ZrNbPt2Si2 (Pmn21)

This crystal was modelled from ZrTiPt2Si2 (Pmn21; itself made from ZrPtSi by substitution) by replacing Ti by Nb.

We optimised the atoms and lattice with plane-wave PBE in VASP, keeping the symmetry. For comparison we relaxed it with the machine-learned potential PET-OMat-S.

Computing times, on virtual CPUs of a shared server
Method | k-points | One run
PBE (VASP) | 9×5×5 | 2.8 min on 4 CPUs
PET-OMat-S | n/a | under 1 s on 1 CPU
One run is the wall time to compute the 12-atom cell from scratch, at fixed geometry with those k-points, plus any analysis of its bands, orbitals and charges, which differs between methods.

The density of states is a broadened average over interpolated bands, and can be 20% or more from the value at the Fermi level itself.

The crystal is orthorhombic, Pmn21 (No. 31), with a = 3.880 Å, b = 6.560 Å, c = 7.512 Å. Its sites are Si 2a (0, 0.478, 0.876), 2a (0, 0.993, 0.626); Nb 2a (0, 0.720, 0.172); Zr 2a (0, 0.226, 0.325); Pt 2a (0, 0.097, 0.937), 2a (0, 0.605, 0.563).

At 0 K, PET-OMat-S finds no imaginary vibration in a supercell of 48 atoms.

Formation energy (eV/atom): PBE gives −0.987, PET-OMat-S gives −0.992
Volume per atom (Å³): PBE gives 15.93, PET-OMat-S gives 15.94
Bulk modulus (GPa): PET-OMat-S gives 200
Density of states within 0.4 eV of E_F (states/eV per atom): PBE gives 0.48

It has no band gap in PBE, and the states at the Fermi level are mainly Nb d and Pt d.